Crystal record: PbMg3SSe3 (Pmm2)

This crystal was derived from PbCd3SSe3 (Pmm2; itself made from CdSe by substitution) by replacing Cd by Mg.

Our DFT code relaxed the cell in r2SCAN, with our DFT code's soft PAW datasets, plane waves to 500 eV, Gaussian smearing of 0.02 eV. That geometry also served for the hybrid HSE06 (VASP). A copy was also relaxed with PBEsol (our DFT code).

Computing times, on virtual CPUs of a shared Intel Xeon server
Method | k-points | One run
r2SCAN (our DFT code) | 6×3×4 | 3.7 min on 2 CPUs
PBEsol (our DFT code) | 6×3×4 | 3.6 min on 1 CPU
OFR2 (VASP) | 6×3×4 | not given
GLLB-SC (GPAW) | 6×3×4 | not given
DD-PBE0 (our DFT code) | 3×2×2 | 2.6 min on 1 CPU
HSE06 (VASP) | 3×2×2 | not given
One run is the wall time to compute the 8-atom cell from scratch, at fixed geometry with those k-points, plus any analysis of its bands, orbitals and charges, which differs between methods. One run of DD-PBE0 (our DFT code) leaves out the run for its permittivity.

Spin-orbit coupling is left out of the properties listed below, though the crystal holds Pb. The formation energy's elemental references include the S8 molecule.

The crystal is orthorhombic (Pmm2). Its primitive cell in JSON:
{"lattice_angstrom": [[4.2338, 0.0, 0.0], [0.0, 9.0152, 0.0], [0.0, 0.0, 5.8708]], "species": ["S", "Se", "Se", "Se", "Mg", "Mg", "Mg", "Pb"], "fractional": [[0.0, 0.0, 0.7361], [0.0, 0.5, 0.8253], [0.5, 0.7842, 0.2319], [0.5, 0.2158, 0.2319], [0.0, 0.777, 0.9888], [0.0, 0.223, 0.9888], [0.5, 0.0, 0.5113], [0.5, 0.5, 0.486]]}

Band gap (eV): r2SCAN gives 1.34, HSE06 gives 1.69, PBEsol gives 1.01
Formation energy (eV/atom): r2SCAN gives −1.216, PBEsol gives −0.993
Volume per atom (Å³): r2SCAN gives 28.01, PBEsol gives 27.71
Mean static permittivity: r2SCAN gives 8.8, PBEsol gives 9.5

In r2SCAN the gap is indirect; the valence edge is mainly Se p; the conduction edge is mainly Pb p and Se p. GLLB-SC in the program GPAW disagrees on the band gap, giving 2.21 eV.

At 0 K, r2SCAN finds no imaginary vibration at the zone centre.